Relaxed structures: Be2Ge2PAs3

In Be2Ge2PAs3, one Ge atom in 8 was replaced by B, Sn or Pb. All runs used one cell of 32 atoms, in which the atoms and the lattice relaxed.

B substituting for Ge in Be2Ge2PAs3 (C2), 1 in 8, relaxed in r2SCAN:
32
Lattice="2.3317 5.2732 -4.7265 2.3492 -5.292 -4.7389 -11.8708 0.0195 -0.0115" pbc="T T T"
Be 2.843 -0.043 -8.784
B -0.692 -0.09 -7.667
P -2.208 -1.35 -7.16
P -8.361 1.135 -7.093
Ge 1.728 -2.663 -6.569
Ge -4.084 -0.085 -6.568
Ge 1.699 2.493 -6.529
As -0.213 1.129 -5.973
As -0.117 -4.005 -5.76
As -5.975 -1.378 -5.779
As -6.08 3.934 -5.771
Be -1.848 -2.64 -5.403
Be -7.696 0.005 -5.359
Be -1.803 2.639 -5.366
As -9.514 -1.189 -4.748
As -3.601 1.441 -4.745
As 2.261 4.033 -4.737
As -3.503 -4 -4.542
Be 0.558 0.019 -4.166
Be -5.293 -2.695 -4.091
Be -5.313 2.716 -4.049
As -7.075 -4.006 -3.734
As -1.127 -1.374 -3.708
As -7.024 1.312 -3.653
As -1.377 4.054 -3.633
Ge -8.947 -2.707 -2.953
Ge -3.014 -0.073 -2.943
Ge -8.951 2.581 -2.949
P -4.774 -1.505 -2.368
P 1.121 1.172 -2.416
Ge -6.485 -0.046 -1.719
Be -10.171 0.014 -0.693

B substituting for Ge in Be2Ge2PAs3 (C2), 1 in 8, relaxed in PBEsol:
32
Lattice="2.321 5.2502 -4.7053 2.337 -5.2684 -4.7177 -11.8269 0.018 -0.0184" pbc="T T T"
Be 2.822 -0.046 -8.736
B -0.695 -0.09 -7.635
P -2.19 -1.349 -7.132
P -8.332 1.112 -7.065
Ge 1.715 -2.65 -6.543
Ge -4.069 -0.086 -6.546
Ge 1.688 2.478 -6.502
As -0.229 1.116 -5.947
As -0.129 -3.988 -5.715
As -5.958 -1.376 -5.742
As -6.072 3.917 -5.734
Be -1.854 -2.628 -5.386
Be -7.664 0.006 -5.339
Be -1.794 2.629 -5.343
As -9.478 -1.167 -4.735
As -3.591 1.453 -4.729
As 2.244 4.03 -4.716
As -3.484 -3.979 -4.513
Be 0.555 0.024 -4.154
Be -5.271 -2.689 -4.077
Be -5.294 2.711 -4.029
As -7.045 -3.991 -3.743
As -1.113 -1.369 -3.712
As -6.986 1.308 -3.654
As -1.382 4.043 -3.629
Ge -8.916 -2.697 -2.946
Ge -3.005 -0.075 -2.931
Ge -8.919 2.567 -2.942
P -4.759 -1.518 -2.36
P 1.111 1.154 -2.412
Ge -6.461 -0.048 -1.714
Be -10.143 0.014 -0.703

B substituting for Ge in Be2Ge2PAs3 (C2), 1 in 8, relaxed in r2SCAN+rVV10:
32
Lattice="2.329 5.2612 -4.7161 2.3394 -5.2732 -4.7244 -11.8364 0.0116 -0.0101" pbc="T T T"
Be 2.833 -0.038 -8.759
B -0.691 -0.087 -7.647
P -2.199 -1.346 -7.14
P -8.333 1.127 -7.073
Ge 1.72 -2.651 -6.551
Ge -4.072 -0.085 -6.551
Ge 1.696 2.489 -6.513
As -0.211 1.127 -5.956
As -5.956 -1.377 -5.761
As -6.06 3.921 -5.754
As -0.118 -3.991 -5.741
Be -1.847 -2.632 -5.387
Be -1.795 2.633 -5.35
Be -7.673 0.002 -5.343
As -9.485 -1.188 -4.735
As -3.588 1.438 -4.734
As 2.257 4.026 -4.726
As -3.493 -3.988 -4.528
Be 0.556 0.021 -4.156
Be -5.28 -2.69 -4.08
Be -5.298 2.706 -4.037
As -7.055 -3.997 -3.724
As -1.121 -1.369 -3.7
As -7 1.305 -3.644
As -1.369 4.044 -3.625
Ge -8.924 -2.703 -2.943
Ge -3.006 -0.073 -2.935
Ge -8.924 2.569 -2.941
P -4.759 -1.506 -2.361
P 1.119 1.168 -2.411
Ge -6.467 -0.05 -1.714
Be -10.144 0.008 -0.69

Sn substituting for Ge in Be2Ge2PAs3 (C2), 1 in 8, relaxed in r2SCAN:
32
Lattice="2.3901 5.382 -4.8146 2.3879 -5.3818 -4.8155 -12.0441 -0.0025 0.0245" pbc="T T T"
Be 3.026 0.001 -8.985
Sn -0.657 -0.076 -7.796
P -2.548 -1.583 -7.189
P 3.576 1.192 -7.235
Ge 1.826 -2.795 -6.63
Ge -4.253 -0.083 -6.606
Ge 1.827 2.647 -6.625
As -0.1 -4.078 -5.879
As -6.167 -1.371 -5.86
As -6.099 3.987 -5.862
As -0.047 1.371 -5.773
Be -1.856 -2.696 -5.47
Be -7.908 -0.004 -5.474
Be -1.828 2.69 -5.462
As -3.68 -3.87 -4.897
As 2.372 -1.256 -4.817
As -3.63 1.44 -4.8
As -9.606 4.153 -4.789
Be -5.449 -2.665 -4.151
Be -5.453 2.653 -4.151
Be 0.606 -0.003 -4.113
As -7.201 1.283 -3.767
As -1.035 3.932 -3.772
As -7.162 -4.074 -3.716
As -1.155 -1.385 -3.746
Ge -9.072 -2.767 -2.97
Ge -3.05 -0.075 -2.982
Ge -9.072 2.614 -2.968
P -4.822 -1.507 -2.397
P -10.822 1.16 -2.349
Ge -6.611 -0.074 -1.844
Be -10.206 -0.003 -0.616

Sn substituting for Ge in Be2Ge2PAs3 (C2), 1 in 8, relaxed in PBEsol:
32
Lattice="2.3794 5.3599 -4.7945 2.377 -5.3596 -4.7953 -11.9988 -0.0027 0.0198" pbc="T T T"
Be 3.013 0.004 -8.947
Sn -0.659 -0.077 -7.766
P -2.541 -1.595 -7.162
P 3.559 1.173 -7.206
Ge 1.815 -2.783 -6.604
Ge -4.238 -0.084 -6.581
Ge 1.817 2.634 -6.599
As -0.11 -4.062 -5.839
As -6.156 -1.365 -5.822
As -6.085 3.97 -5.824
As -0.058 1.363 -5.732
Be -7.885 -0.003 -5.46
Be -1.847 -2.683 -5.449
Be -1.828 2.68 -5.445
As -3.669 -3.835 -4.88
As 2.359 -1.235 -4.796
As -3.617 1.451 -4.782
As -9.57 4.152 -4.774
Be -5.43 -2.651 -4.132
Be 0.603 -0.003 -4.091
Be -5.432 2.641 -4.135
As -7.168 1.275 -3.772
As -1.023 3.917 -3.776
As -7.127 -4.057 -3.719
As -1.143 -1.379 -3.748
Ge -9.038 -2.757 -2.96
Ge -3.04 -0.076 -2.971
Ge -9.039 2.602 -2.959
P -4.805 -1.516 -2.388
P -10.782 1.14 -2.342
Ge -6.587 -0.076 -1.839
Be -10.167 -0.001 -0.619

Sn substituting for Ge in Be2Ge2PAs3 (C2), 1 in 8, relaxed in r2SCAN+rVV10:
32
Lattice="2.3832 5.3659 -4.8003 2.3809 -5.3657 -4.8012 -12.0071 -0.0025 0.0253" pbc="T T T"
Be 3.018 0.001 -8.959
Sn -0.655 -0.076 -7.773
P -2.541 -1.582 -7.168
P 3.565 1.187 -7.214
Ge 1.82 -2.787 -6.61
Ge -4.239 -0.082 -6.585
Ge 1.822 2.639 -6.605
As -0.1 -4.066 -5.859
As -6.149 -1.366 -5.84
As -0.047 1.366 -5.754
As -6.08 3.975 -5.842
Be -1.849 -2.688 -5.453
Be -7.885 -0.004 -5.458
Be -1.822 2.682 -5.445
As -3.669 -3.856 -4.883
As 2.364 -1.251 -4.802
As -3.618 1.438 -4.785
As -9.575 4.143 -4.774
Be -5.432 -2.656 -4.138
Be 0.605 -0.004 -4.1
Be -5.435 2.644 -4.139
As -7.179 1.278 -3.758
As -1.031 3.921 -3.763
As -7.139 -4.061 -3.706
As -1.15 -1.38 -3.737
Ge -9.043 -2.759 -2.96
Ge -3.04 -0.075 -2.972
Ge -9.044 2.606 -2.958
P -4.807 -1.505 -2.389
P -10.788 1.154 -2.34
Ge -6.591 -0.074 -1.838
Be -10.174 -0.003 -0.613

Pb substituting for Ge in Be2Ge2PAs3 (C2), 1 in 8, relaxed in r2SCAN:
32
Lattice="2.3954 5.3912 -4.8227 2.3924 -5.3915 -4.8244 -12.0747 -0.0033 0.0216" pbc="T T T"
Be 3.047 0.005 -9.007
Pb -0.656 -0.077 -7.812
P 3.58 1.2 -7.251
P -2.607 -1.622 -7.194
Ge 1.838 -2.81 -6.642
Ge -4.278 -0.089 -6.613
Ge 1.837 2.662 -6.631
As -0.102 -4.085 -5.894
As -6.203 -1.368 -5.873
As -6.108 3.991 -5.876
As -0.027 1.404 -5.736
Be -1.867 -2.701 -5.483
Be -7.948 -0.005 -5.495
Be -1.832 2.694 -5.473
As -3.715 -3.842 -4.952
As 2.371 -1.264 -4.826
As -3.64 1.439 -4.809
As -9.612 4.166 -4.798
Be -5.476 -2.659 -4.162
Be -5.478 2.644 -4.165
Be 0.612 -0.006 -4.104
As -1.162 -1.387 -3.753
As -7.234 1.276 -3.79
As -0.983 3.908 -3.796
As -7.179 -4.081 -3.717
Ge -9.095 -2.773 -2.978
Ge -3.058 -0.076 -2.988
Ge -9.096 2.617 -2.975
P -4.834 -1.506 -2.402
P -10.838 1.153 -2.342
Ge -6.632 -0.072 -1.86
Be -10.214 -0.003 -0.61

Pb substituting for Ge in Be2Ge2PAs3 (C2), 1 in 8, relaxed in PBEsol:
32
Lattice="2.3843 5.3688 -4.8022 2.381 -5.3682 -4.8031 -12.0286 -0.0037 0.0162" pbc="T T T"
Be 3.036 0.01 -8.969
Pb -0.659 -0.078 -7.782
P -2.6 -1.634 -7.165
P 3.562 1.182 -7.222
Ge 1.827 -2.798 -6.616
Ge -4.264 -0.091 -6.587
Ge 1.825 2.649 -6.603
As -0.112 -4.067 -5.854
As -6.193 -1.361 -5.834
As -6.093 3.973 -5.837
As -0.039 1.396 -5.694
Be -1.856 -2.687 -5.461
Be -7.926 -0.004 -5.481
Be -1.834 2.684 -5.457
As -3.703 -3.805 -4.935
As 2.357 -1.242 -4.805
As -3.628 1.449 -4.791
As -9.576 4.165 -4.783
Be -5.457 -2.643 -4.142
Be 0.608 -0.007 -4.081
Be -5.457 2.63 -4.15
As -1.151 -1.382 -3.753
As -7.201 1.269 -3.795
As -0.97 3.893 -3.801
As -7.143 -4.063 -3.719
Ge -9.061 -2.762 -2.968
Ge -3.048 -0.077 -2.977
Ge -9.062 2.604 -2.965
P -4.817 -1.515 -2.394
P -10.797 1.133 -2.335
Ge -6.607 -0.072 -1.856
Be -10.173 -0.002 -0.613

Pb substituting for Ge in Be2Ge2PAs3 (C2), 1 in 8, relaxed in r2SCAN+rVV10:
32
Lattice="2.3882 5.375 -4.8081 2.3852 -5.375 -4.8095 -12.0371 -0.0034 0.022" pbc="T T T"
Be 3.039 0.006 -8.981
Pb -0.655 -0.076 -7.788
P -2.599 -1.62 -7.173
P 3.569 1.195 -7.23
Ge 1.832 -2.802 -6.621
Ge -4.264 -0.088 -6.591
Ge 1.831 2.654 -6.612
As -0.103 -4.072 -5.874
As -6.186 -1.363 -5.852
As -6.089 3.979 -5.856
As -0.027 1.399 -5.717
Be -1.86 -2.693 -5.465
Be -7.925 -0.005 -5.479
Be -1.826 2.686 -5.456
As -3.704 -3.828 -4.937
As 2.362 -1.259 -4.811
As -3.627 1.437 -4.793
As -9.581 4.156 -4.784
Be -5.46 2.635 -4.154
Be -5.459 -2.65 -4.148
Be 0.61 -0.007 -4.091
As -7.211 1.272 -3.781
As -0.979 3.899 -3.785
As -7.155 -4.068 -3.706
As -1.157 -1.383 -3.744
Ge -9.066 -2.764 -2.968
Ge -3.049 -0.076 -2.979
Ge -9.067 2.609 -2.965
P -4.819 -1.504 -2.394
P -10.804 1.148 -2.333
Ge -6.611 -0.072 -1.855
Be -10.181 -0.003 -0.607
